Cu3AgCl4 (P-43m)

Cu3AgCl4 was derived from CuCl (R3m) by replacing 25% of the Cu by Ag in an ordered pattern.

PBE: plane-wave DFT (VASP), gave the structure
HSE03: hybrid DFT (VASP), at the PBE geometry
PET-OMAD-S: machine-learned potential, relaxed for itself

Computing times, on virtual CPUs of a shared server
Method | k-points | One run
PBE (VASP) | 5×5×5 | not given
r2SCAN+D3(BJ) (GPAW) | 5×5×5 | 3.6 min on 2 CPUs
HSE03 (VASP) | 3×3×3 | not given
PET-OMAD-S | n/a | under 1 s on 1 CPU
One run is the wall time to compute the 8-atom cell from scratch, at fixed geometry with those k-points, plus any analysis of its bands, orbitals and charges, which differs between methods.

Property | Method and value
Band gap (eV) | PBE gives 0.43, HSE03 gives 1.93
Formation energy (eV/atom) | PBE gives −0.415, PET-OMAD-S gives −0.397
Volume per atom (Å³) | PBE gives 21.69, PET-OMAD-S gives 20.05
Bulk modulus (GPa) | PBE gives 43
Harmonic-mean electron mass (m_e) | PBE gives 0.214
Harmonic-mean hole mass (m_e) | PBE gives 0.80

In PBE the gap is direct in this ordered cell; the valence edge is mainly Cu d; the conduction edge is mainly Cu s, Cl s and Ag s. The tight-binding model GFN1-xTB disagrees on the harmonic-mean electron mass, giving 0.547 m_e. Local-orbital revPBE in the program SIESTA disagrees on the harmonic-mean hole mass, giving 1.24 m_e.

At 0 K, PBE finds no imaginary vibration at the zone centre, though PET-OMAD-S finds it unstable against strain. Its PBE energy of mixing from CuCl and AgCl in the F-43m structure is +9 meV/atom.

The crystal is cubic (P-43m). Its primitive cell in extended XYZ format, in Å:
8
Lattice="-3.9442 2.2772 -3.2204 3.9442 2.2772 -3.2204 0 -4.5543 -3.2204" pbc="T T T"
Cl 0 0 -7.154
Cl -1.83 1.057 -4.166
Cl 1.83 1.057 -4.166
Cl 0 -2.113 -4.166
Ag 0 0 -0.082
Cu 1.972 -1.139 -3.303
Cu -1.972 -1.139 -3.303
Cu 0 2.277 -3.303